Relaxed structures: NbW2

One point defect at a time was put into NbW2: W vacancy; O interstitial. The perfect cell has 27 atoms. Its lattice was held, and the atoms relaxed.

A neutral W vacancy in NbW2 (I4/mmm), 27-atom cell, relaxed in PBE (VASP):
{"group": "I4mm", "cell": {"a": 9.646, "c": 9.694}, "sites": [["Nb", "2a", 0, 0, 0.9979], ["Nb", "8c", 0.1621, 0.1621, 0.5043], ["Nb", "8d", 0, 0.3321, 0.9987], ["W", "2a", 0, 0, 0.3239], ["W", "8c", 0.1649, 0.1649, 0.8273], ["W", "8c", 0.1679, 0.1679, 0.1693], ["W", "8d", 0, 0.3317, 0.3315], ["W", "8d", 0, 0.335, 0.6709]]}

A neutral O interstitial in NbW2 (I4/mmm), 27-atom cell, relaxed in PBE (VASP):
28
Lattice="-4.8232 -4.8232 -4.8472 -4.8232 4.8232 4.8472 -4.8232 4.8232 -4.8472" pbc="T T T"
Nb -9.607 -0.029 -9.655
W -8.022 -1.59 -8.052
W -11.22 1.592 -8.004
W -8.022 1.597 -8.014
W -9.64 3.204 -6.468
Nb -4.783 -1.603 -4.803
Nb -11.232 1.595 -4.814
Nb -8.022 1.589 -4.837
Nb -4.813 1.595 -4.814
Nb -11.261 4.794 -4.807
Nb -8.022 4.809 -4.805
W -9.601 -0.04 -3.206
W -6.443 -0.04 -3.206
W -3.199 -0.027 -3.186
W -9.597 3.226 -3.203
W -6.448 3.226 -3.203
W -9.648 6.416 -3.156
W -10.934 1.604 -1.678
W -5.11 1.604 -1.678
W -8.022 1.592 -1.63
W -11.231 4.802 -1.623
W -8.022 4.819 -1.619
W -4.814 4.802 -1.623
W -11.228 8.027 -1.62
W -8.022 8.015 -1.626
O -3.199 1.536 -1.336
Nb -6.438 3.22 0.044
Nb -3.199 3.18 0.024
